Relaxed structures: HfCl4

Biaxial strain was applied to HfCl4 in the (001) plane. Positive strain is tensile. The atoms and the rest of the lattice relaxed, so that the only stress is the imposed one.

HfCl4 (P2/c), -1.5% biaxial strain in the (001) plane, relaxed in PBE+D3(BJ) (VASP):
{"group": "P2/c", "cell": {"a": 6.212, "b": 7.277, "c": 6.188, "beta": 107.27}, "sites": [["Cl", "4g", 0.2438, 0.1332, 0.0249], ["Cl", "4g", 0.2705, 0.3897, 0.5099], ["Hf", "2f", 0.5, 0.3355, 0.25]]}

HfCl4 (P2/c), -0.75% biaxial strain in the (001) plane, relaxed in PBE+D3(BJ) (VASP):
{"group": "P2/c", "cell": {"a": 6.259, "b": 7.332, "c": 6.182, "beta": 108.1}, "sites": [["Cl", "4g", 0.2442, 0.135, 0.0216], ["Cl", "4g", 0.2711, 0.3907, 0.5064], ["Hf", "2f", 0.5, 0.336, 0.25]]}

HfCl4 (P2/c), +0.75% biaxial strain in the (001) plane, relaxed in PBE+D3(BJ) (VASP):
{"group": "P2/c", "cell": {"a": 6.354, "b": 7.443, "c": 6.168, "beta": 108.98}, "sites": [["Cl", "4g", 0.246, 0.1387, 0.0184], ["Cl", "4g", 0.2731, 0.3926, 0.5028], ["Hf", "2f", 0.5, 0.3372, 0.25]]}

HfCl4 (P2/c), +1.5% biaxial strain in the (001) plane, relaxed in PBE+D3(BJ) (VASP):
{"group": "P2/c", "cell": {"a": 6.401, "b": 7.498, "c": 6.161, "beta": 109.42}, "sites": [["Cl", "4g", 0.2471, 0.1406, 0.0164], ["Cl", "4g", 0.274, 0.3936, 0.5008], ["Hf", "2f", 0.5, 0.3379, 0.25]]}

HfCl4 (P2/c), +1.5% biaxial strain in the (001) plane, other dimensions held, relaxed in PBE+D3(BJ) (VASP):
{"group": "P2/c", "cell": {"a": 6.401, "b": 7.498, "c": 6.184, "beta": 108.78}, "sites": [["Cl", "4g", 0.2478, 0.141, 0.0205], ["Cl", "4g", 0.2751, 0.3935, 0.5032], ["Hf", "2f", 0.5, 0.3383, 0.25]]}
